Sn2Pb2HgS5 (Cm)

Sn2Pb2HgS5 was derived from Sn4HgSe5 (C2/m) by replacing 50% of the Sn by Pb in an ordered pattern, then replacing Se by S.

How was it computed?
We optimised the atoms and lattice with plane-wave PBEsol in VASP, keeping the symmetry. We then ran the hybrid HSE06 (VASP) on the result. For comparison we relaxed it with the machine-learned potential PET-OMat-S.

Computing times, on virtual CPUs of a shared Intel Xeon server
Method | k-points | One run
PBEsol (VASP) | 6×6×6 | 3 min on 4 CPUs
r2SCAN (VASP) | 6×6×6 | 3.7 min on 8 CPUs
HSE06 (VASP) | 3×3×3 | 7.8 min on 16 CPUs
PET-OMat-S | n/a | under 1 s on 1 CPU
One run is the wall time to compute the 10-atom cell from scratch, at fixed geometry with those k-points, plus any analysis of its bands, orbitals and charges, which differs between methods.

A machine-learned potential finds that this structure, once disturbed, distorts and gains at least 23 meV per atom. Spin-orbit coupling is left out of the properties listed below, though the crystal holds Hg and Pb. The formation energy's elemental references include the S8 molecule.

Where are the atoms?
Monoclinic, Cm (No. 8), with a = 13.534 Å, b = 4.043 Å, c = 9.880 Å, β = 117.4°
S 2a (0.9992, 0, 0.497), 2a (0.7767, 0, 0.685), 2a (0.2038, 0, 0.305), 2a (0.5924, 0, 0.909), 2a (0.4005, 0, 0.070)
Pb 2a (0.8053, 0, 0.200), 2a (0.4033, 0, 0.610)
Sn 2a (0.2014, 0, 0.806), 2a (0.6028, 0, 0.402)
Hg 2a (0.0147, 0, 0.017)

Sn has 6 S at 2.71 to 3.16 Å; Hg has 5 S at 2.71 to 2.82 Å; Pb has 6 S at 2.89 to 2.99 Å.

What does the calculation predict?
Property | Method and value
Band gap (eV) | PBEsol gives 0.10, HSE06 gives 0.57
Formation energy (eV/atom) | PBEsol gives −0.407, PET-OMat-S gives −0.376
Volume per atom (Å³) | PBEsol gives 24.00, PET-OMat-S gives 25.55

What is known of its stability?
At 0 K, PET-OMat-S finds it unstable, with imaginary vibration at the zone centre (down to 85i cm⁻¹).